Fe2CoPt2Ru3 (Pmm2)

Fe2CoPt2Ru3 was modelled from Fe2CoPt2Ni3 (Pmm2; itself made from Ni3Fe by substitution) by replacing Ni by Ru.

Structure relaxed by PBEsol in the program Quantum ESPRESSO. Relaxed separately: the machine-learned potential PET-OMat-S.

Computing times, on virtual CPUs of a shared server
Method | k-points | One run
PBEsol (Quantum ESPRESSO) | 10×9×5 | 4.3 min on 16 CPUs
PET-OMat-S | n/a | under 1 s on 1 CPU
One run is the wall time to compute the 8-atom cell from scratch, at fixed geometry with those k-points, plus any analysis of its bands, orbitals and charges, which differs between methods.

The density of states is a broadened average over interpolated bands, and can be 20% or more from the value at the Fermi level itself. The spins were started parallel, and another order may lie lower.

The crystal is orthorhombic, Pmm2 (No. 25), with a = 3.712 Å, b = 3.747 Å, c = 7.420 Å. Its sites are Fe 1a (0, 0, 0.990), 1a (0, 0, 0.508); Co 1b (0, 1/2, 0.746); Ru 1c (1/2, 0, 0.742), 1c (1/2, 0, 0.260), 1d (1/2, 1/2, 0.508); Pt 1d (1/2, 1/2, 0.992), 1b (0, 1/2, 0.254).

Property | PBEsol | PET-OMat-S
Formation energy (eV/atom) | 0.060 | 0.053
Spin moment per atom (μB) | 0.78 | n/a
Volume per atom (Å³) | 12.90 | 13.21
Bulk modulus (GPa) | n/a | 149
Density of states at E_F (states/eV per atom) | 1.15 | n/a

It has no band gap in PBEsol, and the states at the Fermi level are mainly Ru d and Fe d.

At 0 K, PET-OMat-S finds no imaginary vibration in a supercell of 32 atoms. In PBEsol it is unstable against its elements.